Relaxed structures: PbO

In PbO, every Pb atom was replaced by Sr, Sn or Ba. Each began in the structure of PbO, and the atoms and the lattice relaxed within its symmetry.

PbO (P4/nmm), relaxed in PBE+D3(BJ) (our DFT code):
{"group": "P4/nmm", "origin": 2, "cell": {"a": 4.034, "c": 4.994}, "sites": [["O", "2a", 0.25, 0.75, 0], ["Pb", "2c", 0.25, 0.25, 0.7623]]}

SrO (P4/nmm), unstable to distortion according to a learned potential, relaxed in PBE+D3(BJ) (our DFT code):
{"group": "P4/nmm", "origin": 2, "cell": {"a": 4.419, "c": 3.415}, "sites": [["O", "2a", 0.25, 0.75, 0], ["Sr", "2c", 0.25, 0.25, 0.6981]]}

BaO (P4/nmm), unstable to distortion according to a learned potential, relaxed in PBE+D3(BJ) (our DFT code):
{"group": "P4/nmm", "origin": 2, "cell": {"a": 4.657, "c": 3.759}, "sites": [["Ba", "2c", 0.25, 0.25, 0.7086], ["O", "2a", 0.25, 0.75, 0]]}

BaO (P4/nmm), unstable to distortion according to a learned potential, relaxed in LDA (VASP):
{"group": "P4/nmm", "origin": 2, "cell": {"a": 4.556, "c": 3.607}, "sites": [["Ba", "2c", 0.25, 0.25, 0.6906], ["O", "2a", 0.25, 0.75, 0]]}

BaO (P4/nmm), unstable to distortion according to a learned potential, relaxed in r2SCAN+rVV10 (VASP):
{"group": "P4/nmm", "origin": 2, "cell": {"a": 4.645, "c": 3.661}, "sites": [["Ba", "2c", 0.25, 0.25, 0.6929], ["O", "2a", 0.25, 0.75, 0]]}

BaO (P4/nmm), held on the lattice of PbO, relaxed in PBE+D3(BJ) (our DFT code):
{"group": "P4/nmm", "origin": 2, "cell": {"a": 4.034, "c": 4.994}, "sites": [["Ba", "2c", 0.25, 0.25, 0.7421], ["O", "2a", 0.25, 0.75, 0]]}

BaO (P4/nmm), held on the lattice of PbO, relaxed in r2SCAN+rVV10 (VASP):
{"group": "P4/nmm", "origin": 2, "cell": {"a": 3.991, "c": 4.989}, "sites": [["Ba", "2c", 0.25, 0.25, 0.7384], ["O", "2a", 0.25, 0.75, 0]]}
